Relaxed structures: Mg4In4Sn

One point defect at a time was put into Mg4In4Sn: In-on-Mg antisite; Mg interstitial; Sn interstitial. The perfect cell has 27 atoms. Its lattice was held, and the atoms relaxed.

Mg4In4Sn (I4/mmm), relaxed in r2SCAN:
{"group": "I4/mmm", "cell": {"a": 9.81, "c": 4.399}, "sites": [["In", "8i", 0, 0.3301, 0], ["Mg", "8h", 0.1661, 0.1661, 0.5], ["Sn", "2a", 0, 0, 0]]}

Mg4In4Sn (I4/mmm), relaxed in PBEsol:
{"group": "I4/mmm", "cell": {"a": 9.757, "c": 4.391}, "sites": [["In", "8i", 0, 0.3303, 0], ["Mg", "8h", 0.1664, 0.1664, 0.5], ["Sn", "2a", 0, 0, 0]]}

Mg4In4Sn (I4/mmm), relaxed in r2SCAN+rVV10:
{"group": "I4/mmm", "cell": {"a": 9.758, "c": 4.385}, "sites": [["In", "8i", 0, 0.3305, 0], ["Mg", "8h", 0.1663, 0.1663, 0.5], ["Sn", "2a", 0, 0, 0]]}

A neutral In-on-Mg antisite in Mg4In4Sn (I4/mmm), 27-atom cell, relaxed in r2SCAN:
{"group": "Fmm2", "cell": {"a": 13.198, "b": 13.873, "c": 13.873}, "sites": [["In", "4a", 0, 0, 0.6661], ["In", "8c", 0, 0.1663, 0.1671], ["In", "8c", 0, 0.1722, 0.8413], ["In", "16e", 0.1677, 0.1644, 0.6642], ["In", "16e", 0.1691, 0.1641, 0.3351], ["Mg", "4a", 0, 0, 0.3331], ["Mg", "8c", 0, 0.1604, 0.5031], ["Mg", "8d", 0.1593, 0, 0.8317], ["Mg", "8d", 0.1669, 0, 0.1652], ["Mg", "16e", 0.165, 0.1673, 0.0005], ["Sn", "4a", 0, 0, 0.0015], ["Sn", "8d", 0.1731, 0, 0.4919]]}

A neutral In-on-Mg antisite in Mg4In4Sn (I4/mmm), 27-atom cell, relaxed in PBEsol:
{"group": "Fmm2", "cell": {"a": 13.172, "b": 13.799, "c": 13.799}, "sites": [["In", "4a", 0, 0, 0.6664], ["In", "8c", 0, 0.1659, 0.1666], ["In", "8c", 0, 0.1716, 0.8396], ["In", "16e", 0.1677, 0.1651, 0.6646], ["In", "16e", 0.1686, 0.164, 0.335], ["Mg", "4a", 0, 0, 0.3332], ["Mg", "8c", 0, 0.1612, 0.5026], ["Mg", "8d", 0.1604, 0, 0.8317], ["Mg", "8d", 0.1668, 0, 0.1658], ["Mg", "16e", 0.165, 0.1675, 0.0001], ["Sn", "4a", 0, 0, 0.0007], ["Sn", "8d", 0.1726, 0, 0.4941]]}

A neutral In-on-Mg antisite in Mg4In4Sn (I4/mmm), 27-atom cell, relaxed in r2SCAN+rVV10:
{"group": "Fmm2", "cell": {"a": 13.156, "b": 13.8, "c": 13.8}, "sites": [["In", "4a", 0, 0, 0.6663], ["In", "8c", 0, 0.1666, 0.1671], ["In", "8c", 0, 0.172, 0.841], ["In", "16e", 0.1676, 0.1646, 0.6643], ["In", "16e", 0.1689, 0.1644, 0.3349], ["Mg", "4a", 0, 0, 0.333], ["Mg", "8c", 0, 0.1608, 0.5029], ["Mg", "8d", 0.1597, 0, 0.8316], ["Mg", "8d", 0.167, 0, 0.1654], ["Mg", "16e", 0.1652, 0.1674, 0.0005], ["Sn", "4a", 0, 0, 0.0016], ["Sn", "8d", 0.1725, 0, 0.4922]]}

A neutral Mg interstitial in Mg4In4Sn (I4/mmm), 27-atom cell, relaxed in r2SCAN:
{"group": "Imm2", "cell": {"a": 9.81, "b": 13.198, "c": 9.81}, "sites": [["In", "2b", 0, 0.5, 0.3402], ["In", "2b", 0, 0.5, 0.6777], ["In", "4c", 0.2104, 0, 0.5574], ["In", "4d", 0, 0.1682, 0.6477], ["In", "4d", 0, 0.1859, 0.2885], ["In", "8e", 0.1711, 0.3334, 0.5029], ["Mg", "2a", 0, 0, 0.392], ["Mg", "4c", 0.1639, 0, 0.1455], ["Mg", "4c", 0.1688, 0, 0.8441], ["Mg", "8e", 0.1668, 0.3287, 0.168], ["Mg", "8e", 0.1819, 0.3449, 0.8369], ["Sn", "2b", 0, 0.5, 0.9987], ["Sn", "4d", 0, 0.1767, 0.9645]]}

A neutral Mg interstitial in Mg4In4Sn (I4/mmm), 27-atom cell, relaxed in PBEsol:
{"group": "Imm2", "cell": {"a": 9.757, "b": 13.172, "c": 9.757}, "sites": [["In", "2b", 0, 0.5, 0.3327], ["In", "2b", 0, 0.5, 0.6721], ["In", "4c", 0.2113, 0, 0.5559], ["In", "4d", 0, 0.1681, 0.6513], ["In", "4d", 0, 0.1897, 0.3006], ["In", "8e", 0.171, 0.3344, 0.5021], ["Mg", "2a", 0, 0, 0.3907], ["Mg", "4c", 0.1643, 0, 0.146], ["Mg", "4c", 0.1675, 0, 0.8434], ["Mg", "8e", 0.1674, 0.3273, 0.1656], ["Mg", "8e", 0.1793, 0.3428, 0.8349], ["Sn", "2b", 0, 0.5, 0.9928], ["Sn", "4d", 0, 0.1757, 0.9711]]}

A neutral Mg interstitial in Mg4In4Sn (I4/mmm), 27-atom cell, relaxed in r2SCAN+rVV10:
{"group": "Imm2", "cell": {"a": 9.758, "b": 13.156, "c": 9.758}, "sites": [["In", "2b", 0, 0.5, 0.3394], ["In", "2b", 0, 0.5, 0.6768], ["In", "4c", 0.2102, 0, 0.5568], ["In", "4d", 0, 0.1681, 0.6481], ["In", "4d", 0, 0.1865, 0.2906], ["In", "8e", 0.1709, 0.3334, 0.5028], ["Mg", "2a", 0, 0, 0.391], ["Mg", "4c", 0.1641, 0, 0.1455], ["Mg", "4c", 0.1686, 0, 0.8439], ["Mg", "8e", 0.167, 0.3288, 0.168], ["Mg", "8e", 0.1815, 0.3446, 0.8364], ["Sn", "2b", 0, 0.5, 0.9984], ["Sn", "4d", 0, 0.1766, 0.9657]]}

A neutral Sn interstitial in Mg4In4Sn (I4/mmm), 27-atom cell, relaxed in r2SCAN:
{"group": "Imm2", "cell": {"a": 9.81, "b": 13.198, "c": 9.81}, "sites": [["In", "2a", 0, 0, 0.3328], ["In", "2a", 0, 0, 0.675], ["In", "4c", 0.1967, 0.5, 0.5489], ["In", "4d", 0, 0.2895, 0.3233], ["In", "4d", 0, 0.328, 0.6733], ["In", "8e", 0.1752, 0.1664, 0.5069], ["Mg", "4c", 0.1671, 0.5, 0.8372], ["Mg", "4c", 0.178, 0.5, 0.1328], ["Mg", "8e", 0.1663, 0.1692, 0.1573], ["Mg", "8e", 0.1734, 0.162, 0.8337], ["Sn", "2a", 0, 0, 0.9902], ["Sn", "2b", 0, 0.5, 0.3489], ["Sn", "4d", 0, 0.3274, 0.9829]]}

A neutral Sn interstitial in Mg4In4Sn (I4/mmm), 27-atom cell, relaxed in PBEsol:
{"group": "Imm2", "cell": {"a": 9.757, "b": 13.172, "c": 9.757}, "sites": [["In", "2b", 0, 0.5, 0.3321], ["In", "2b", 0, 0.5, 0.6732], ["In", "4c", 0.1976, 0, 0.549], ["In", "4d", 0, 0.172, 0.6709], ["In", "4d", 0, 0.2097, 0.3238], ["In", "8e", 0.1745, 0.3344, 0.5058], ["Mg", "4c", 0.1662, 0, 0.8374], ["Mg", "4c", 0.1784, 0, 0.1334], ["Mg", "8e", 0.1675, 0.3303, 0.1584], ["Mg", "8e", 0.174, 0.3382, 0.8336], ["Sn", "2a", 0, 0, 0.3499], ["Sn", "2b", 0, 0.5, 0.9908], ["Sn", "4d", 0, 0.1727, 0.9846]]}

A neutral Sn interstitial in Mg4In4Sn (I4/mmm), 27-atom cell, relaxed in r2SCAN+rVV10:
{"group": "Imm2", "cell": {"a": 9.758, "b": 13.156, "c": 9.758}, "sites": [["In", "2b", 0, 0.5, 0.3332], ["In", "2b", 0, 0.5, 0.6748], ["In", "4c", 0.1964, 0, 0.549], ["In", "4d", 0, 0.1719, 0.6727], ["In", "4d", 0, 0.2101, 0.3227], ["In", "8e", 0.1747, 0.3335, 0.5067], ["Mg", "4c", 0.1669, 0, 0.8374], ["Mg", "4c", 0.1788, 0, 0.1329], ["Mg", "8e", 0.1666, 0.3309, 0.1577], ["Mg", "8e", 0.1736, 0.3381, 0.8336], ["Sn", "2a", 0, 0, 0.3486], ["Sn", "2b", 0, 0.5, 0.9909], ["Sn", "4d", 0, 0.1727, 0.983]]}
